Crystal record: Hf2VS6 (C2/m)

The starting structure is that of HfS2 (P-3m1), with 1/3 of the Hf replaced by V in one ordered arrangement.

How was it computed?
PBE+D3(BJ): plane-wave DFT (GPAW), gave the structure

Computing times, on virtual CPUs of a shared server
Method | k-points | One run
PBE+D3(BJ) (GPAW) | 9×9×4 | 4 min on 8 CPUs
One run is the wall time to compute the 9-atom cell from scratch, at fixed geometry with those k-points, plus any analysis of its bands, orbitals and charges, which differs between methods.

The density of states is a broadened average over interpolated bands, and can be 20% or more from the value at the Fermi level itself. The formation energy's elemental references include the S8 molecule. The spins were started parallel, and another order may lie lower. The k-mesh alone can make changes of about 3% in the density of states, so its trend here is hardly resolved.

What does the calculation predict?
Formation energy (eV/atom): PBE+D3(BJ) gives −1.395
Spin moment per atom (μB): PBE+D3(BJ) gives 0.11
Volume per atom (Å³): PBE+D3(BJ) gives 19.97
Density of states at E_F (states/eV per atom): PBE+D3(BJ) gives 0.48

It has no band gap in PBE+D3(BJ), and the states at the Fermi level are mainly V d and S p.

Where are the atoms?
{"space_group": "C2/m (No. 12)", "abc_angstrom": [12.913, 3.489, 8.269], "angles": [90, 105.24, 90], "sites": [["S", "4i", 0.52, 0, 0.2972], ["S", "4i", 0.1908, 0, 0.6433], ["S", "4i", 0.131, 0, 0.0136], ["V", "2b", 0, 0.5, 0], ["Hf", "4i", 0.1637, 0, 0.3254]]}